Relaxed structures: AuAgF5

In AuAgF5, one Ag atom in 4 was replaced by Zn or Cd. All runs used one cell of 28 atoms, in which the atoms and the lattice relaxed.

AuAgF5 (C2/c), relaxed in r2SCAN+D3(BJ) (VASP):
{"group": "C2/c", "cell": {"a": 6.314, "b": 7.306, "c": 7.976, "beta": 91.7}, "sites": [["Ag", "4a", 0, 0, 0], ["Au", "4e", 0, 0.4436, 0.75], ["F", "4e", 0, 0.0655, 0.25], ["F", "8f", 0.14, 0.2553, 0.8812], ["F", "8f", 0.15, 0.382, 0.3959]]}

AuAgF5 (C2/c), relaxed in rev-vdW-DF2 (VASP):
{"group": "C2/c", "cell": {"a": 6.605, "b": 7.556, "c": 7.893, "beta": 91.64}, "sites": [["Ag", "4a", 0, 0, 0], ["Au", "4e", 0, 0.4253, 0.75], ["F", "4e", 0, 0.0802, 0.25], ["F", "8f", 0.1355, 0.2394, 0.8819], ["F", "8f", 0.1445, 0.4014, 0.393]]}

Zn substituting for Ag in AuAgF5 (C2/c), 1 in 4, spin-polarized, relaxed in r2SCAN+D3(BJ) (VASP):
{"group": "P-1", "cell": {"a": 6.441, "b": 7.708, "c": 8.764, "alpha": 111.75, "beta": 105.95, "gamma": 96.87}, "sites": [["Ag", "1h", 0.5, 0.5, 0.5], ["Ag", "2i", 0.2613, 0.2571, 0.9886], ["Au", "2i", 0.1172, 0.7224, 0.7493], ["Au", "2i", 0.3564, 0.802, 0.2556], ["F", "2i", 0.0454, 0.6165, 0.9034], ["F", "2i", 0.0511, 0.9621, 0.8758], ["F", "2i", 0.1384, 0.2167, 0.7318], ["F", "2i", 0.1741, 0.8487, 0.6045], ["F", "2i", 0.1902, 0.4903, 0.6143], ["F", "2i", 0.2829, 0.0276, 0.4117], ["F", "2i", 0.2963, 0.6534, 0.3831], ["F", "2i", 0.3746, 0.2939, 0.2444], ["F", "2i", 0.4266, 0.577, 0.1079], ["F", "2i", 0.4351, 0.9254, 0.1157], ["Zn", "1b", 0, 0, 0.5]]}

Zn substituting for Ag in AuAgF5 (C2/c), 1 in 4, spin-polarized, relaxed in rev-vdW-DF2 (VASP):
{"group": "P-1", "cell": {"a": 6.621, "b": 7.806, "c": 8.861, "alpha": 112.59, "beta": 106.67, "gamma": 95.5}, "sites": [["Ag", "1h", 0.5, 0.5, 0.5], ["Ag", "2i", 0.2579, 0.2554, 0.9873], ["Au", "2i", 0.1188, 0.7241, 0.7498], ["Au", "2i", 0.358, 0.7982, 0.2567], ["F", "2i", 0.049, 0.619, 0.9014], ["F", "2i", 0.0515, 0.9643, 0.8767], ["F", "2i", 0.1368, 0.2184, 0.73], ["F", "2i", 0.1742, 0.8476, 0.606], ["F", "2i", 0.1944, 0.4921, 0.6147], ["F", "2i", 0.2809, 0.0246, 0.4098], ["F", "2i", 0.2966, 0.6545, 0.3837], ["F", "2i", 0.3726, 0.295, 0.2433], ["F", "2i", 0.4314, 0.5715, 0.1122], ["F", "2i", 0.4361, 0.9196, 0.119], ["Zn", "1b", 0, 0, 0.5]]}

Cd substituting for Ag in AuAgF5 (C2/c), 1 in 4, spin-polarized, relaxed in r2SCAN+D3(BJ) (VASP):
{"group": "P-1", "cell": {"a": 6.317, "b": 7.377, "c": 9.274, "alpha": 113.42, "beta": 107.77, "gamma": 90.95}, "sites": [["Ag", "1h", 0.5, 0.5, 0.5], ["Ag", "2i", 0.2559, 0.2453, 0.0047], ["Au", "2i", 0.1241, 0.6867, 0.7507], ["Au", "2i", 0.3649, 0.809, 0.2486], ["Cd", "1b", 0, 0, 0.5], ["F", "2i", 0.0438, 0.5866, 0.8949], ["F", "2i", 0.0507, 0.9396, 0.8801], ["F", "2i", 0.1382, 0.2098, 0.7631], ["F", "2i", 0.1986, 0.4395, 0.6059], ["F", "2i", 0.1998, 0.8124, 0.6217], ["F", "2i", 0.289, 0.0531, 0.4002], ["F", "2i", 0.2987, 0.6854, 0.3816], ["F", "2i", 0.3766, 0.2981, 0.2524], ["F", "2i", 0.437, 0.9136, 0.1036], ["F", "2i", 0.4382, 0.5588, 0.115]]}

Cd substituting for Ag in AuAgF5 (C2/c), 1 in 4, spin-polarized, relaxed in rev-vdW-DF2 (VASP):
{"group": "P-1", "cell": {"a": 6.534, "b": 7.634, "c": 9.246, "alpha": 113.66, "beta": 108.56, "gamma": 90.13}, "sites": [["Ag", "1b", 0, 0, 0.5], ["Ag", "2i", 0.2448, 0.2446, 0.9978], ["Au", "2i", 0.1347, 0.5478, 0.7501], ["Au", "2i", 0.3742, 0.9483, 0.2482], ["Cd", "1h", 0.5, 0.5, 0.5], ["F", "2i", 0.0609, 0.4327, 0.884], ["F", "2i", 0.0632, 0.7921, 0.8912], ["F", "2i", 0.1258, 0.0436, 0.7511], ["F", "2i", 0.199, 0.2968, 0.6183], ["F", "2i", 0.213, 0.6417, 0.6008], ["F", "2i", 0.3007, 0.8459, 0.392], ["F", "2i", 0.3029, 0.1968, 0.3783], ["F", "2i", 0.3617, 0.4603, 0.2391], ["F", "2i", 0.4442, 0.0722, 0.1184], ["F", "2i", 0.4514, 0.7086, 0.1058]]}
